Relaxed structures: HfZrC2

Films of HfZrC2 with (11-20) faces were cut to different thicknesses. Each has the bulk's composition, and bare surfaces. Indices refer to the conventional cell of the ordered crystal (R-3m). On the cubic axes of the simpler crystal in which Zr and Hf aren't told apart, (11-20) is of the type {110}. The in-plane lattice was held at the bulk's, and all atoms relaxed.

The (11-20) surface of HfZrC2 (R-3m), 4.9 Å film, relaxed in PBEsol (Quantum ESPRESSO):
24
Lattice="10.8789 0 0 -0.9889 5.5944 0 0 0 16.2797" pbc="T T F"
C 5.439 0 6.567
Hf 9.408 0.71 6.627
C 2.431 1.371 6.559
Zr 6.44 2.106 6.596
C -0.494 2.797 6.552
Zr 3.45 3.488 6.596
C 7.459 4.224 6.559
Hf 0.482 4.884 6.627
C 0 0 8.14
Zr 3.95 0.693 8.14
C 7.934 1.411 8.14
Hf 0.984 2.091 8.14
C 4.945 2.797 8.14
Hf 8.906 3.503 8.14
C 1.956 4.183 8.14
Zr 5.939 4.901 8.14
C 5.439 0 9.713
Hf 9.408 0.71 9.653
C 2.431 1.371 9.721
Zr 6.44 2.106 9.683
C -0.494 2.797 9.727
Zr 3.45 3.488 9.683
C 7.459 4.224 9.721
Hf 0.482 4.884 9.653

The (11-20) surface of HfZrC2 (R-3m), 6.6 Å film, relaxed in PBEsol (Quantum ESPRESSO):
32
Lattice="10.8789 0 0 -0.9889 5.5944 0 0 0 17.9195" pbc="T T F"
C 5.439 0 6.621
C 2.44 1.349 6.624
Zr 6.444 2.097 6.607
C -0.494 2.797 6.63
Zr 3.446 3.497 6.607
C 7.45 4.246 6.624
Hf 9.412 0.704 6.661
Hf 0.478 4.89 6.661
C 7.923 1.414 8.034
C 4.945 2.797 8
C 1.967 4.181 8.034
C 0 0 8.065
Zr 3.95 0.699 8.053
Hf 0.985 2.095 8.056
Hf 8.905 3.499 8.056
Zr 5.94 4.896 8.053
C 5.439 0 9.919
Hf 9.399 0.702 9.863
C 2.461 1.383 9.886
Zr 6.434 2.099 9.866
C -0.494 2.797 9.855
Zr 3.456 3.496 9.866
C 7.429 4.211 9.886
Hf 0.491 4.892 9.863
C 0 0 11.289
Zr 3.94 0.7 11.313
C 7.945 1.448 11.295
Hf 0.972 2.093 11.259
C 4.945 2.797 11.298
Hf 8.918 3.502 11.259
C 1.945 4.146 11.295
Zr 5.95 4.895 11.313

The (11-20) surface of HfZrC2 (R-3m), 8.2 Å film, relaxed in PBEsol (Quantum ESPRESSO):
40
Lattice="10.8789 0 0 -0.9889 5.5944 0 0 0 19.5594" pbc="T T F"
C 5.439 0 6.557
C 2.421 1.355 6.564
Zr 6.446 2.099 6.603
C -0.494 2.797 6.572
Zr 3.444 3.496 6.603
C 7.469 4.239 6.564
Hf 9.415 0.706 6.658
Hf 0.475 4.888 6.658
C 4.945 2.797 8.049
C 0 0 8.108
Zr 3.95 0.697 8.109
C 7.93 1.412 8.079
Hf 0.984 2.095 8.131
Hf 8.906 3.5 8.131
C 1.96 4.183 8.079
Zr 5.94 4.897 8.109
C 5.439 0 9.78
Hf 9.399 0.706 9.78
C 2.448 1.393 9.78
Zr 6.432 2.104 9.78
C -0.494 2.797 9.78
Zr 3.458 3.491 9.78
C 7.442 4.202 9.78
Hf 0.491 4.889 9.78
Hf 0.984 2.095 11.429
Hf 8.906 3.5 11.429
C 0 0 11.452
Zr 3.95 0.697 11.451
C 7.93 1.412 11.48
C 4.945 2.797 11.511
C 1.96 4.183 11.48
Zr 5.94 4.897 11.451
Hf 9.415 0.706 12.902
Hf 0.475 4.888 12.902
C 5.439 0 13.002
C 2.421 1.355 12.995
Zr 6.446 2.099 12.956
C -0.494 2.797 12.987
Zr 3.444 3.496 12.956
C 7.469 4.239 12.995
